Relaxed structures: In6P5As

One point defect at a time was put into In6P5As: As-on-P antisite (site 3 of 3); In vacancy (site 1 of 3); In vacancy (site 2 of 3). The perfect cell has 36 atoms. Its lattice was held, and the atoms relaxed.

In6P5As (C2), relaxed in r2SCAN (our DFT code):
{"group": "C2", "cell": {"a": 13.282, "b": 5.936, "c": 8.404, "beta": 108.44}, "sites": [["As", "2a", 0, 0.0825, 0], ["In", "4c", 0.0005, 0.3383, 0.2549], ["In", "4c", 0.167, 0.8351, 0.5831], ["In", "4c", 0.1701, 0.8266, 0.0854], ["P", "2b", 0, 0.083, 0.5], ["P", "4c", 0.1667, 0.5835, 0.8314], ["P", "4c", 0.1674, 0.5838, 0.3355]]}

In6P5As (C2), relaxed in LDA (CP2K):
{"group": "C2", "cell": {"a": 13.136, "b": 5.868, "c": 8.313, "beta": 108.45}, "sites": [["As", "2a", 0, 0.0825, 0], ["In", "4c", 0.0005, 0.3384, 0.2551], ["In", "4c", 0.167, 0.8352, 0.583], ["In", "4c", 0.1702, 0.8263, 0.0855], ["P", "2b", 0, 0.083, 0.5], ["P", "4c", 0.1667, 0.5836, 0.8313], ["P", "4c", 0.1673, 0.5838, 0.3356]]}

A neutral As-on-P antisite (site 3 of 3) in In6P5As (C2), 36-atom cell, relaxed in r2SCAN (our DFT code):
36
Lattice="3.9838 -2.968 7.9723 -2.6574 5.9361 7.9731 -6.6412 -8.9041 0.0007" pbc="T T T"
P -2.664 -2.465 1.345
P -5.3 -5.451 2.672
In -3.319 -6.923 3.32
In -3.326 -0.976 3.325
P -1.328 -5.446 3.975
P -1.33 0.489 3.997
In 0.671 -0.98 4.65
In -5.924 -3.981 4.666
P -3.999 -8.394 5.303
P -3.97 -2.469 5.302
In -1.972 -3.932 5.93
In -1.988 2.007 5.944
P -6.639 -5.447 6.641
P 0.01 -2.475 6.624
In -4.694 -6.962 7.302
In 1.953 -3.996 7.292
In -4.694 -1.022 7.284
As -2.663 -11.383 7.993
As -2.651 -5.448 7.955
As -2.658 0.488 7.971
In -0.621 -1.029 8.642
In -0.623 -6.957 8.663
In -7.265 -3.995 8.656
P -5.32 -2.465 9.303
P 1.323 0.485 9.312
In -3.331 -9.868 10.022
In -3.309 -3.896 9.958
In -3.338 2.008 9.996
P -1.315 -2.459 10.643
P -1.343 3.467 10.642
In 0.608 1.955 11.283
As -3.986 -5.445 11.96
In -1.997 -0.984 12.622
P -0.016 0.485 13.278
In -4.663 -3.896 13.961
P -2.655 -2.459 14.612

A neutral As-on-P antisite (site 3 of 3) in In6P5As (C2), 36-atom cell, relaxed in PBEsol (our DFT code):
36
Lattice="3.9649 -2.9534 7.9365 -2.6456 5.9068 7.9376 -6.6105 -8.8601 0.0012" pbc="T T T"
P -2.653 -2.452 1.34
P -5.276 -5.425 2.661
In -3.303 -6.889 3.305
In -3.311 -0.971 3.311
P -1.322 -5.419 3.957
P -1.324 0.487 3.98
In -5.895 -3.962 4.647
In 0.668 -0.975 4.629
P -3.982 -8.352 5.278
P -3.952 -2.457 5.278
In -1.961 -3.911 5.901
In -1.979 1.999 5.916
P -6.609 -5.42 6.612
P 0.011 -2.463 6.594
In -4.676 -6.93 7.269
In 1.942 -3.979 7.258
In -4.675 -1.019 7.251
As -2.639 -5.421 7.919
As -2.646 0.485 7.936
As -2.651 -11.327 7.958
In -0.619 -6.924 8.625
In -7.23 -3.977 8.618
In -0.616 -1.026 8.604
P -5.296 -2.452 9.262
P 1.316 0.482 9.271
In -3.294 -3.874 9.913
In -3.317 -9.818 9.981
In -3.325 2.001 9.953
P -1.309 -2.446 10.596
P -1.338 3.45 10.595
In 0.602 1.944 11.232
As -3.969 -5.419 11.907
In -1.99 -0.979 12.565
P -0.017 0.482 13.218
In -4.642 -3.874 13.9
P -2.643 -2.446 14.546

A neutral As-on-P antisite (site 3 of 3) in In6P5As (C2), 36-atom cell, relaxed in LDA (CP2K):
36
Lattice="3.9393 -2.934 7.8853 -2.6288 5.868 7.8867 -6.5681 -8.8019 0.0013" pbc="T T T"
P -2.636 -2.436 1.332
P -5.242 -5.389 2.644
In -3.282 -6.844 3.283
In -3.29 -0.964 3.29
P -1.313 -5.383 3.931
P -1.315 0.484 3.955
In -5.857 -3.936 4.617
In 0.664 -0.968 4.599
P -3.956 -8.297 5.245
P -3.926 -2.44 5.244
In -1.949 -3.885 5.863
In -1.967 1.986 5.878
P -6.566 -5.384 6.57
P 0.011 -2.447 6.551
In -4.646 -6.885 7.223
In 1.93 -3.953 7.212
In -4.645 -1.012 7.204
As -2.634 -11.253 7.907
As -2.623 -5.386 7.868
As -2.63 0.482 7.885
In -0.613 -1.02 8.548
In -0.616 -6.879 8.57
In -7.184 -3.951 8.563
P -5.262 -2.436 9.203
P 1.308 0.478 9.212
In -3.273 -3.849 9.85
In -3.296 -9.754 9.916
In -3.304 1.987 9.888
P -1.301 -2.429 10.528
P -1.33 3.428 10.527
In 0.598 1.932 11.16
As -3.944 -5.383 11.83
In -1.978 -0.972 12.485
P -0.017 0.479 13.133
In -4.613 -3.848 13.81
P -2.627 -2.43 14.453

A neutral In vacancy (site 1 of 3) in In6P5As (C2), 36-atom cell, relaxed in r2SCAN (our DFT code):
35
Lattice="3.9838 -2.968 7.9723 -2.6574 5.9361 7.9731 -6.6412 -8.9041 0.0007" pbc="T T T"
P -2.659 -2.453 1.337
P -5.316 -5.453 2.682
In -3.261 -0.928 3.343
In -3.361 -6.982 3.381
P -1.346 -5.441 3.973
P -1.19 0.378 4.041
In -5.971 -3.957 4.671
P -4.141 -8.553 5.241
P -3.982 -2.458 5.293
In -1.916 -3.865 5.924
In -1.965 1.96 5.879
P 0.066 -2.348 6.471
P -6.645 -5.461 6.654
In -4.691 -7.048 7.217
In 1.912 -3.939 7.266
In -4.686 -1.026 7.306
As -2.653 -5.448 7.923
As -2.647 -11.381 7.982
As -2.644 0.515 7.987
In -0.596 -1.059 8.582
In -0.62 -6.963 8.662
In -7.299 -4.055 8.736
P -5.328 -2.486 9.322
P 1.317 0.503 9.322
In -3.328 -3.953 9.997
In -3.268 2.086 10.04
In -3.353 -9.918 10.076
P -1.316 -2.469 10.623
P -1.375 3.598 10.841
In 0.595 2.038 11.283
P -3.99 -5.45 11.97
In -1.985 -0.967 12.607
P 0.002 0.504 13.267
In -4.704 -3.89 13.9
P -2.66 -2.472 14.595

A neutral In vacancy (site 1 of 3) in In6P5As (C2), 36-atom cell, relaxed in PBEsol (our DFT code):
35
Lattice="3.9649 -2.9534 7.9365 -2.6456 5.9068 7.9376 -6.6105 -8.8601 0.0012" pbc="T T T"
P -2.645 -2.432 1.325
P -5.296 -5.429 2.68
In -3.225 -0.909 3.331
In -3.358 -6.963 3.386
P -1.348 -5.416 3.954
P -1.111 0.319 4.048
In -5.944 -3.937 4.664
P -4.198 -8.573 5.193
P -3.958 -2.44 5.269
In -1.948 1.937 5.833
In -1.884 -3.827 5.897
P 0.099 -2.281 6.365
P -6.619 -5.44 6.639
In -4.664 -7.033 7.17
In 1.892 -3.909 7.219
In -4.669 -1.018 7.277
As -2.641 -5.421 7.875
As -2.637 -11.322 7.953
As -2.628 0.519 7.955
In -0.581 -1.063 8.516
In -0.616 -6.931 8.628
In -7.274 -4.049 8.722
P -5.309 -2.476 9.288
P 1.308 0.503 9.284
In -3.308 -3.936 9.951
In -3.244 2.093 10.005
In -3.352 -9.877 10.054
P -1.297 -2.459 10.561
P -1.396 3.632 10.87
In 0.573 2.042 11.228
P -3.977 -5.423 11.92
In -1.975 -0.962 12.539
P 0.007 0.499 13.202
In -4.704 -3.859 13.832
P -2.659 -2.459 14.524

A neutral In vacancy (site 1 of 3) in In6P5As (C2), 36-atom cell, relaxed in LDA (CP2K):
35
Lattice="3.9393 -2.934 7.8853 -2.6288 5.868 7.8867 -6.5681 -8.8019 0.0013" pbc="T T T"
P -2.627 -2.415 1.315
P -5.264 -5.393 2.665
In -3.197 -0.903 3.311
In -3.339 -6.919 3.369
P -1.34 -5.38 3.929
P -1.085 0.306 4.029
In -5.907 -3.911 4.637
P -4.191 -8.525 5.155
P -3.931 -2.424 5.236
In -1.933 1.92 5.794
In -1.867 -3.8 5.861
P 0.107 -2.255 6.304
P -6.578 -5.404 6.601
In -4.633 -6.987 7.123
In 1.878 -3.881 7.169
In -4.641 -1.011 7.231
As -2.625 -5.386 7.823
As -2.622 -11.247 7.903
As -2.611 0.514 7.904
In -0.575 -1.057 8.453
In -0.613 -6.884 8.572
In -7.231 -4.021 8.672
P -5.276 -2.46 9.231
P 1.299 0.499 9.225
In -3.285 -3.911 9.887
In -3.221 2.08 9.941
In -3.332 -9.815 9.993
P -1.284 -2.444 10.489
P -1.393 3.617 10.816
In 0.565 2.031 11.155
P -3.954 -5.386 11.844
In -1.962 -0.957 12.455
P 0.009 0.494 13.116
In -4.683 -3.832 13.742
P -2.645 -2.443 14.429

A neutral In vacancy (site 2 of 3) in In6P5As (C2), 36-atom cell, relaxed in r2SCAN (our DFT code):
35
Lattice="3.9838 -2.968 7.9723 -2.6574 5.9361 7.9731 -6.6412 -8.9041 0.0007" pbc="T T T"
P -2.629 -2.436 1.303
P -5.302 -5.444 2.683
In -3.324 -0.993 3.326
In -3.344 -6.986 3.416
P -1.303 0.503 3.925
P -1.339 -5.456 4.005
In -6.037 -3.916 4.635
In 0.723 -0.936 4.667
P -3.999 -2.481 5.312
P -3.849 -8.547 5.386
In -1.978 2.021 5.899
In -1.997 -3.946 5.983
P -6.627 -5.442 6.627
P 0.003 -2.465 6.627
In -4.67 -7.025 7.25
In 2.043 -3.909 7.27
In -4.75 -1.005 7.295
As -2.537 -11.147 7.632
As -2.671 -5.473 8.036
As -2.664 0.494 7.954
In -0.586 -7.014 8.612
In -7.323 -3.92 8.601
In -0.634 -1.038 8.671
P -5.32 -2.477 9.339
P 1.33 0.493 9.323
In -3.274 -9.894 9.875
In -3.325 2.011 10.014
In -3.382 -3.978 10.126
P -1.329 3.499 10.622
P -1.348 -2.485 10.674
In 0.698 2.035 11.309
P -4.062 -5.368 12.17
In -2.045 -1.053 12.705
P -0.034 0.495 13.263
P -2.809 -2.608 14.598

A neutral In vacancy (site 2 of 3) in In6P5As (C2), 36-atom cell, relaxed in PBEsol (our DFT code):
35
Lattice="3.9649 -2.9534 7.9365 -2.6456 5.9068 7.9376 -6.6105 -8.8601 0.0012" pbc="T T T"
P -2.612 -2.42 1.283
P -5.278 -5.418 2.678
In -3.303 -0.992 3.31
In -3.338 -6.964 3.422
P -1.282 0.5 3.887
P -1.338 -5.433 3.996
In -6.027 -3.887 4.613
In 0.738 -0.92 4.649
P -3.985 -2.469 5.291
P -3.765 -8.562 5.391
In -1.965 2.013 5.855
In -1.988 -3.928 5.971
P -6.592 -5.418 6.597
P 0.009 -2.448 6.598
In -4.645 -7.007 7.204
In 2.064 -3.865 7.237
In -4.747 -0.997 7.264
As -2.485 -11.01 7.483
As -2.661 0.493 7.911
As -2.664 -5.453 8.019
In -7.312 -3.88 8.545
In -0.572 -6.995 8.567
In -0.632 -1.031 8.639
P -5.304 -2.465 9.305
P 1.33 0.492 9.285
In -3.242 -9.856 9.794
In -3.309 2.002 9.976
In -3.382 -3.969 10.109
P -1.349 -2.476 10.635
P -1.322 3.492 10.566
In 0.7 2.036 11.264
P -4.074 -5.304 12.191
In -2.051 -1.066 12.671
P -0.044 0.491 13.204
P -2.87 -2.652 14.524

A neutral In vacancy (site 2 of 3) in In6P5As (C2), 36-atom cell, relaxed in LDA (CP2K):
35
Lattice="3.9393 -2.934 7.8853 -2.6288 5.868 7.8867 -6.5681 -8.8019 0.0013" pbc="T T T"
P -2.595 -2.405 1.273
P -5.244 -5.383 2.661
In -3.281 -0.986 3.288
In -3.318 -6.921 3.404
P -1.271 0.497 3.86
P -1.33 -5.398 3.972
In -5.992 -3.86 4.583
In 0.737 -0.913 4.62
P -3.961 -2.453 5.258
P -3.726 -8.516 5.362
In -1.953 2 5.816
In -1.976 -3.903 5.936
P -6.549 -5.382 6.554
P 0.01 -2.432 6.556
In -4.613 -6.963 7.156
In 2.057 -3.836 7.192
In -4.72 -0.988 7.217
As -2.465 -10.928 7.42
As -2.646 0.49 7.859
As -2.647 -5.418 7.971
In -0.568 -6.952 8.509
In -7.271 -3.85 8.486
In -0.629 -1.023 8.584
P -5.271 -2.449 9.246
P 1.323 0.489 9.226
In -3.219 -9.795 9.725
In -3.287 1.988 9.912
In -3.362 -3.944 10.048
P -1.313 3.471 10.497
P -1.341 -2.46 10.568
In 0.697 2.025 11.192
P -4.053 -5.259 12.127
In -2.04 -1.062 12.593
P -0.046 0.488 13.119
P -2.867 -2.646 14.427
